Relaxed structures: AgCuO

A uniaxial stress strained AgCuO along [001]. Positive strain is tensile. Indices refer to the conventional cell of the ordered crystal (Cmme). The atoms and the rest of the lattice relaxed, so that the only stress is the imposed one.

AgCuO (Cmme), relaxed in PBE (Quantum ESPRESSO) (doubtful):
{"group": "Cmme", "cell": {"a": 6.045, "b": 7.533, "c": 4.145}, "sites": [["Ag", "4d", 0, 0, 0.5], ["Cu", "4e", 0.25, 0.25, 0], ["O", "4g", 0, 0.25, 0.7515]]}

AgCuO (Cmme), +1.2% uniaxial strain along [001], relaxed in PBE (Quantum ESPRESSO) (doubtful):
{"group": "Cmme", "cell": {"a": 6.032, "b": 7.48, "c": 4.196}, "sites": [["Ag", "4d", 0, 0, 0.5], ["Cu", "4e", 0.25, 0.25, 0], ["O", "4g", 0, 0.25, 0.7533]]}

AgCuO (Cmme), +2.4% uniaxial strain along [001], relaxed in PBE (Quantum ESPRESSO) (doubtful):
{"group": "Cmme", "cell": {"a": 6.021, "b": 7.428, "c": 4.246}, "sites": [["Ag", "4d", 0, 0, 0.5], ["Cu", "4e", 0.25, 0.25, 0], ["O", "4g", 0, 0.25, 0.7552]]}

AgCuO (Cmme), +3.6% uniaxial strain along [001], relaxed in PBE (Quantum ESPRESSO) (doubtful):
{"group": "Cmme", "cell": {"a": 6.009, "b": 7.372, "c": 4.296}, "sites": [["Ag", "4d", 0, 0, 0.5], ["Cu", "4e", 0.25, 0.25, 0], ["O", "4g", 0, 0.25, 0.7569]]}

AgCuO (Cmme), +3.6% uniaxial strain along [001], other dimensions held, relaxed in PBE (Quantum ESPRESSO) (doubtful):
{"group": "Cmme", "cell": {"a": 6.045, "b": 7.533, "c": 4.296}, "sites": [["Ag", "4d", 0, 0, 0.5], ["Cu", "4e", 0.25, 0.25, 0], ["O", "4g", 0, 0.25, 0.756]]}
